Relaxed structures: BaO

Films of BaO with (10-10) faces were cut to different thicknesses. Each has the bulk's composition, and bare surfaces. The in-plane lattice was held at the bulk's, and all atoms relaxed.

The (10-10) surface of BaO (P63/mmc), 6.5 Å film, relaxed in HSE06:
8
Lattice="3.7819 0 0 0 6.5948 0 0 0 18.4067" pbc="T T F"
Ba 0 1.649 6.735
O 1.891 0.147 7.652
O 1.891 3.15 7.652
Ba 0 4.946 8.412
Ba 1.891 1.649 9.995
O 0 3.445 10.755
O 0 6.447 10.755
Ba 1.891 4.946 11.671

The (10-10) surface of BaO (P63/mmc), 6.5 Å film, relaxed in PBEsol:
8
Lattice="3.7464 0 0 0 6.5381 0 0 0 18.4067" pbc="T T F"
Ba 0 1.635 6.734
O 1.873 0.152 7.676
O 1.873 3.117 7.676
Ba 0 4.904 8.434
Ba 1.873 1.635 9.973
O 0 3.421 10.731
O 0 6.386 10.731
Ba 1.873 4.904 11.673

The (10-10) surface of BaO (P63/mmc), 6.5 Å film, relaxed in r2SCAN:
8
Lattice="3.7868 0 0 0 6.6167 0 0 0 18.4067" pbc="T T F"
Ba 0 1.654 6.72
O 1.893 0.15 7.656
O 1.893 3.159 7.656
Ba 0 4.962 8.417
Ba 1.893 1.654 9.99
O 0 3.458 10.751
O 0 6.467 10.751
Ba 1.893 4.962 11.686

The (10-10) surface of BaO (P63/mmc), 9.7 Å film, relaxed in HSE06:
12
Lattice="3.7819 0 0 0 6.5948 0 0 0 21.6508" pbc="T T F"
Ba 0 1.649 6.68
O 1.891 0.13 7.596
O 1.891 3.168 7.596
Ba 0 4.946 8.459
Ba 1.891 1.649 9.874
O 0 0 10.825
O 0 3.297 10.825
Ba 1.891 4.946 11.777
Ba 0 1.649 13.192
O 1.891 3.427 14.054
O 1.891 6.465 14.054
Ba 0 4.946 14.971

The (10-10) surface of BaO (P63/mmc), 9.7 Å film, relaxed in PBEsol:
12
Lattice="3.7464 0 0 0 6.5381 0 0 0 21.6508" pbc="T T F"
Ba 0 1.635 6.701
O 1.873 0.129 7.636
O 1.873 3.14 7.636
Ba 0 4.904 8.503
Ba 1.873 1.635 9.873
O 0 0 10.825
O 0 3.269 10.825
Ba 1.873 4.904 11.778
Ba 0 1.635 13.148
O 1.873 3.398 14.015
O 1.873 6.409 14.015
Ba 0 4.904 14.95

The (10-10) surface of BaO (P63/mmc), 9.7 Å film, relaxed in r2SCAN:
12
Lattice="3.7868 0 0 0 6.6167 0 0 0 21.6508" pbc="T T F"
Ba 0 1.654 6.667
O 1.893 0.129 7.6
O 1.893 3.179 7.6
Ba 0 4.962 8.468
Ba 1.893 1.654 9.869
O 0 0 10.825
O 0 3.308 10.825
Ba 1.893 4.962 11.781
Ba 0 1.654 13.182
O 1.893 3.438 14.051
O 1.893 6.487 14.051
Ba 0 4.962 14.984

The (10-10) surface of BaO (P63/mmc), 13.0 Å film, relaxed in HSE06:
16
Lattice="3.7819 0 0 0 6.5948 0 0 0 24.8948" pbc="T T F"
Ba 0 1.649 6.654
O 1.891 0.137 7.582
O 1.891 3.161 7.582
Ba 0 4.946 8.463
Ba 1.891 1.649 9.834
O 0 3.317 10.797
O 0 6.576 10.797
Ba 1.891 4.946 11.841
Ba 0 1.649 13.054
O 1.891 0.019 14.098
O 1.891 3.278 14.098
Ba 0 4.946 15.061
Ba 1.891 1.649 16.431
O 0 3.434 17.313
O 0 6.458 17.313
Ba 1.891 4.946 18.241

The (10-10) surface of BaO (P63/mmc), 13.0 Å film, relaxed in PBEsol:
16
Lattice="3.7464 0 0 0 6.5381 0 0 0 24.8948" pbc="T T F"
Ba 0 1.635 6.692
O 1.873 0.137 7.638
O 1.873 3.132 7.638
Ba 0 4.904 8.519
Ba 1.873 1.635 9.854
O 0 3.293 10.812
O 0 6.514 10.812
Ba 1.873 4.904 11.86
Ba 0 1.635 13.034
O 1.873 0.024 14.082
O 1.873 3.245 14.082
Ba 0 4.904 15.041
Ba 1.873 1.635 16.376
O 0 3.406 17.257
O 0 6.402 17.257
Ba 1.873 4.904 18.203

The (10-10) surface of BaO (P63/mmc), 13.0 Å film, relaxed in r2SCAN:
16
Lattice="3.7868 0 0 0 6.6167 0 0 0 24.8948" pbc="T T F"
Ba 0 1.654 6.639
O 1.893 0.137 7.584
O 1.893 3.172 7.584
Ba 0 4.962 8.469
Ba 1.893 1.654 9.83
O 0 3.33 10.796
O 0 6.595 10.796
Ba 1.893 4.962 11.847
Ba 0 1.654 13.048
O 1.893 0.021 14.099
O 1.893 3.287 14.099
Ba 0 4.962 15.065
Ba 1.893 1.654 16.426
O 0 3.445 17.311
O 0 6.48 17.311
Ba 1.893 4.962 18.256

The (10-10) surface of BaO (P63/mmc), 16.2 Å film, relaxed in HSE06:
20
Lattice="3.7819 0 0 0 6.5948 0 0 0 28.1388" pbc="T T F"
Ba 0 1.649 6.635
O 1.891 0.136 7.564
O 1.891 3.161 7.564
Ba 0 4.946 8.452
Ba 1.891 1.649 9.811
O 0 3.309 10.784
O 0 6.583 10.784
Ba 1.891 4.946 11.841
Ba 0 1.649 13.011
O 1.891 0 14.069
O 1.891 3.297 14.069
Ba 0 4.946 15.128
Ba 1.891 1.649 16.298
O 0 0.012 17.355
O 0 3.286 17.355
Ba 1.891 4.946 18.328
Ba 0 1.649 19.687
O 1.891 3.434 20.575
O 1.891 6.458 20.575
Ba 0 4.946 21.504

The (10-10) surface of BaO (P63/mmc), 16.2 Å film, relaxed in PBEsol:
20
Lattice="3.7464 0 0 0 6.5381 0 0 0 28.1388" pbc="T T F"
Ba 0 1.635 6.69
O 1.873 0.136 7.636
O 1.873 3.133 7.636
Ba 0 4.904 8.523
Ba 1.873 1.635 9.848
O 0 3.285 10.815
O 0 6.523 10.815
Ba 1.873 4.904 11.872
Ba 0 1.635 13.013
O 1.873 0 14.069
O 1.873 3.269 14.069
Ba 0 4.904 15.125
Ba 1.873 1.635 16.267
O 0 0.016 17.323
O 0 3.254 17.323
Ba 1.873 4.904 18.291
Ba 0 1.635 19.616
O 1.873 3.405 20.503
O 1.873 6.403 20.503
Ba 0 4.904 21.449

The (10-10) surface of BaO (P63/mmc), 16.2 Å film, relaxed in r2SCAN:
20
Lattice="3.7868 0 0 0 6.6167 0 0 0 28.1388" pbc="T T F"
Ba 0 1.654 6.618
O 1.893 0.136 7.564
O 1.893 3.172 7.564
Ba 0 4.962 8.455
Ba 1.893 1.654 9.805
O 0 3.322 10.781
O 0 6.603 10.781
Ba 1.893 4.962 11.843
Ba 0 1.654 13.007
O 1.893 0 14.069
O 1.893 3.308 14.069
Ba 0 4.962 15.132
Ba 1.893 1.654 16.295
O 0 0.014 17.358
O 0 3.295 17.358
Ba 1.893 4.962 18.334
Ba 0 1.654 19.683
O 1.893 3.444 20.575
O 1.893 6.481 20.575
Ba 0 4.962 21.52
